Gd2Ni7AlP3 (I-4m2)

The starting structure is that of Ca2Pt7AlP3 (I-4m2), with Ca replaced by Gd, and Pt replaced by Ni.

VASP relaxed the atoms and the lattice in PBE+U, with PBE PAW potentials (Al, P, Ni_pv, Gd), a 520 eV cutoff, Gaussian smearing of 0.1 eV, U = 6 eV on Gd f and 7×7×7 k-points along the computed cell's own vectors. The spins are collinear and spin–orbit coupling is left out, so no moment has an orbital part. An atom's moment is the part within a sphere round it, so the atoms' moments needn't add up to the cell's.

Computing times, on virtual CPUs of a shared Intel Xeon server
Method | k-points | Work | Runs | Total CPU time
PBE+U (VASP) | 7×7×7 | 1 cell of 13 atoms, relaxed | 6 | 47 h
A total includes any relaxation, mostly from another method's geometry, and further runs for band edges, spin states, other properties or references, whose cells and meshes can differ.

The PBE+U formation energy is against the pure elements, each relaxed by the same method, and has no fitted corrections. In a test on known compounds, such values lay typically 0.05 eV per atom from measured enthalpies, and over 0.18 in one case of ten. It doesn't show whether the crystal is stable against other compounds.

Property | Method and value
Net spin moment of the 13-atom cell | PBE+U gives 14.16 μB
Formation energy | PBE+U gives −0.841 eV/atom
Volume | PBE+U gives 14.03 Å³ per atom

In PBE+U the state given has parallel spins, and no gap or one of under 0.1 eV. Its spins started with sizes of 1.5 μB on Ni and 7 μB on Gd. The crystal was first relaxed from a start with the spin of Gd opposed to those of the 3d metals, and one other pattern of signs was then tried at that geometry. That ended with much the same moments as the first. An order that wasn't tried may lie lower. The relaxation kept the symmetry of the atoms and their starting spins. Any distortions of under 0.02 Å were then averaged out.

The crystal is tetragonal, I-4m2 (No. 119), with a = 3.899 Å, c = 23.997 Å. These and the sites are of the conventional cell, and the computed one has 13 atoms.

Element | Site | Position | Spin moment in PBE+U (μB)
Al | 2b | 0, 0, 1/2 | 0.00
P | 4e | 0, 0, 0.1131 | −0.02
P | 2c | 0, 1/2, 1/4 | −0.02
Ni | 4f | 0, 1/2, 0.0646 | 0.00
Ni | 4f | 1/2, 0, 0.0654 | 0.00
Ni | 4e | 0, 0, 0.2079 | −0.05
Ni | 2a | 0, 0, 0 | 0.02
Gd | 4e | 0, 0, 0.3393 | 6.88